Relaxed structures: Zr4C3O

One point defect at a time was put into Zr4C3O: C vacancy (site 2 of 2); O vacancy; H interstitial. The perfect cell has 32 atoms. Its lattice was held, and the atoms relaxed.

A neutral C vacancy (site 2 of 2) in Zr4C3O (Cmmm), 32-atom cell, relaxed in r2SCAN:
{"group": "C2/m", "cell": {"a": 11.47, "b": 13.219, "c": 6.645, "beta": 125.4}, "sites": [["C", "2a", 0, 0, 0], ["C", "2b", 0, 0.5, 0], ["C", "2c", 0, 0, 0.5], ["C", "4g", 0, 0.2528, 0], ["C", "4h", 0, 0.2517, 0.5], ["C", "8j", 0.2495, 0.3756, 0.5011], ["O", "8j", 0.2496, 0.3758, 0], ["Zr", "4i", 0.2388, 0, 0.2458], ["Zr", "4i", 0.2479, 0.5, 0.2619], ["Zr", "8j", 0.0022, 0.3709, 0.2448], ["Zr", "8j", 0.0025, 0.1253, 0.2543], ["Zr", "8j", 0.2472, 0.2503, 0.7359]]}

A neutral C vacancy (site 2 of 2) in Zr4C3O (Cmmm), 32-atom cell, relaxed in PBEsol:
{"group": "C2/m", "cell": {"a": 11.372, "b": 13.113, "c": 6.587, "beta": 125.39}, "sites": [["C", "2a", 0, 0, 0], ["C", "2c", 0, 0, 0.5], ["C", "2d", 0, 0.5, 0.5], ["C", "4g", 0, 0.2515, 0], ["C", "4h", 0, 0.2529, 0.5], ["C", "8j", 0.2495, 0.3755, 0.4979], ["O", "8j", 0.2494, 0.3759, 0.9994], ["Zr", "4i", 0.2392, 0, 0.7329], ["Zr", "4i", 0.248, 0.5, 0.7357], ["Zr", "8j", 0.0019, 0.3711, 0.2589], ["Zr", "8j", 0.002, 0.1253, 0.2505], ["Zr", "8j", 0.2474, 0.2503, 0.2572]]}

A neutral O vacancy in Zr4C3O (Cmmm), 32-atom cell, relaxed in r2SCAN:
{"group": "Immm", "cell": {"a": 6.645, "b": 9.349, "c": 13.219}, "sites": [["C", "2b", 0, 0.5, 0.5], ["C", "2d", 0, 0.5, 0], ["C", "4j", 0, 0.5, 0.2502], ["C", "16o", 0.2493, 0.2501, 0.375], ["O", "2c", 0, 0, 0.5], ["O", "4i", 0, 0, 0.252], ["Zr", "4g", 0, 0.2578, 0], ["Zr", "4h", 0, 0.2552, 0.5], ["Zr", "8l", 0, 0.2505, 0.2495], ["Zr", "8m", 0.2383, 0.5, 0.3722], ["Zr", "8m", 0.2411, 0.5, 0.1259]]}

A neutral O vacancy in Zr4C3O (Cmmm), 32-atom cell, relaxed in PBEsol:
{"group": "Immm", "cell": {"a": 6.587, "b": 9.271, "c": 13.113}, "sites": [["C", "2b", 0, 0.5, 0.5], ["C", "2d", 0, 0.5, 0], ["C", "4j", 0, 0.5, 0.2503], ["C", "16o", 0.2496, 0.2504, 0.3751], ["O", "2c", 0, 0, 0.5], ["O", "4i", 0, 0, 0.2515], ["Zr", "4g", 0, 0.2579, 0], ["Zr", "4h", 0, 0.2546, 0.5], ["Zr", "8l", 0, 0.2501, 0.2494], ["Zr", "8m", 0.2389, 0.5, 0.3721], ["Zr", "8m", 0.2425, 0.5, 0.1259]]}

A neutral H interstitial in Zr4C3O (Cmmm), 32-atom cell, relaxed in r2SCAN:
{"group": "Imm2", "cell": {"a": 6.645, "b": 13.219, "c": 9.349}, "sites": [["C", "4c", 0.2397, 0.5, 0.2411], ["C", "4c", 0.2494, 0, 0.2473], ["C", "4d", 0, 0.1245, 0.5002], ["C", "4d", 0, 0.3752, 0.4996], ["C", "8e", 0.2485, 0.2495, 0.7502], ["H", "2a", 0, 0, 0.8926], ["O", "4d", 0, 0.1436, 0.0074], ["O", "4d", 0, 0.3743, 0.9986], ["Zr", "4c", 0.2392, 0, 0.4992], ["Zr", "4c", 0.2405, 0.5, 0.4976], ["Zr", "4d", 0, 0.1237, 0.7498], ["Zr", "4d", 0, 0.1255, 0.2506], ["Zr", "4d", 0, 0.3748, 0.7456], ["Zr", "4d", 0, 0.3758, 0.2521], ["Zr", "8e", 0.2393, 0.2482, 0.5006]]}

A neutral H interstitial in Zr4C3O (Cmmm), 32-atom cell, relaxed in PBEsol:
{"group": "Imm2", "cell": {"a": 6.587, "b": 13.113, "c": 9.271}, "sites": [["C", "4c", 0.2399, 0.5, 0.2421], ["C", "4c", 0.2497, 0, 0.2479], ["C", "4d", 0, 0.1245, 0.5003], ["C", "4d", 0, 0.3752, 0.4998], ["C", "8e", 0.2487, 0.2497, 0.7503], ["H", "2a", 0, 0, 0.8846], ["O", "4d", 0, 0.1402, 0.0072], ["O", "4d", 0, 0.3741, 0.9988], ["Zr", "4c", 0.2404, 0, 0.4996], ["Zr", "4c", 0.2418, 0.5, 0.4981], ["Zr", "4d", 0, 0.1241, 0.7494], ["Zr", "4d", 0, 0.1256, 0.2511], ["Zr", "4d", 0, 0.3749, 0.7465], ["Zr", "4d", 0, 0.3756, 0.2519], ["Zr", "8e", 0.2404, 0.2487, 0.5007]]}
